Relaxed structures: Y2ScAlN4

A uniaxial stress strained Y2ScAlN4 along [010]. Positive strain is tensile. Indices refer to the conventional cell of the ordered crystal (C2/m). On the hexagonal axes of the simpler crystal in which Sc and Al aren't told apart, [010] is of the type <11-20>. The atoms and the rest of the lattice relaxed, so that the only stress is the imposed one.

Y2ScAlN4 (C2/m), -1% uniaxial strain along [010], relaxed in PBEsol (Quantum ESPRESSO):
{"group": "C2/m", "cell": {"a": 10.692, "b": 3.204, "c": 5.679, "beta": 99.15}, "sites": [["Al", "2c", 0, 0, 0.5], ["N", "4i", 0.1098, 0.5, 0.3813], ["N", "4i", 0.1181, 0, 0.8731], ["Sc", "2b", 0, 0.5, 0], ["Y", "4i", 0.2487, 0, 0.2523]]}

Y2ScAlN4 (C2/m), -1% uniaxial strain along [010], relaxed in LDA (CP2K):
{"group": "C2/m", "cell": {"a": 10.607, "b": 3.178, "c": 5.632, "beta": 99.1}, "sites": [["Al", "2c", 0, 0, 0.5], ["N", "4i", 0.1098, 0.5, 0.3813], ["N", "4i", 0.1182, 0, 0.8734], ["Sc", "2b", 0, 0.5, 0], ["Y", "4i", 0.2484, 0, 0.2523]]}

Y2ScAlN4 (C2/m), +1% uniaxial strain along [010], relaxed in PBEsol (Quantum ESPRESSO):
{"group": "C2/m", "cell": {"a": 10.667, "b": 3.269, "c": 5.637, "beta": 99.57}, "sites": [["Al", "2c", 0, 0, 0.5], ["N", "4i", 0.1111, 0.5, 0.3785], ["N", "4i", 0.1169, 0, 0.8682], ["Sc", "2b", 0, 0.5, 0], ["Y", "4i", 0.2487, 0, 0.2523]]}

Y2ScAlN4 (C2/m), +1% uniaxial strain along [010], relaxed in LDA (CP2K):
{"group": "C2/m", "cell": {"a": 10.582, "b": 3.242, "c": 5.591, "beta": 99.53}, "sites": [["Al", "2c", 0, 0, 0.5], ["N", "4i", 0.1112, 0.5, 0.3785], ["N", "4i", 0.117, 0, 0.8684], ["Sc", "2b", 0, 0.5, 0], ["Y", "4i", 0.2485, 0, 0.2522]]}

Y2ScAlN4 (C2/m), +2% uniaxial strain along [010], relaxed in PBEsol (Quantum ESPRESSO):
{"group": "C2/m", "cell": {"a": 10.658, "b": 3.301, "c": 5.617, "beta": 99.8}, "sites": [["Al", "2c", 0, 0, 0.5], ["N", "4i", 0.1118, 0.5, 0.3771], ["N", "4i", 0.1163, 0, 0.8657], ["Sc", "2b", 0, 0.5, 0], ["Y", "4i", 0.2488, 0, 0.2522]]}

Y2ScAlN4 (C2/m), +2% uniaxial strain along [010], relaxed in LDA (CP2K):
{"group": "C2/m", "cell": {"a": 10.573, "b": 3.274, "c": 5.571, "beta": 99.77}, "sites": [["Al", "2c", 0, 0, 0.5], ["N", "4i", 0.112, 0.5, 0.3771], ["N", "4i", 0.1164, 0, 0.8659], ["Sc", "2b", 0, 0.5, 0], ["Y", "4i", 0.2485, 0, 0.2521]]}

Y2ScAlN4 (C2/m), +2% uniaxial strain along [010], other dimensions held, relaxed in PBEsol (Quantum ESPRESSO):
{"group": "C2/m", "cell": {"a": 10.678, "b": 3.301, "c": 5.658, "beta": 99.35}, "sites": [["Al", "2c", 0, 0, 0.5], ["N", "4i", 0.1115, 0.5, 0.3781], ["N", "4i", 0.117, 0, 0.8682], ["Sc", "2b", 0, 0.5, 0], ["Y", "4i", 0.2488, 0, 0.2523]]}

Y2ScAlN4 (C2/m), +2% uniaxial strain along [010], other dimensions held, relaxed in LDA (CP2K):
{"group": "C2/m", "cell": {"a": 10.593, "b": 3.274, "c": 5.611, "beta": 99.31}, "sites": [["Al", "2c", 0, 0, 0.5], ["N", "4i", 0.1117, 0.5, 0.3781], ["N", "4i", 0.1171, 0, 0.8684], ["Sc", "2b", 0, 0.5, 0], ["Y", "4i", 0.2485, 0, 0.2522]]}
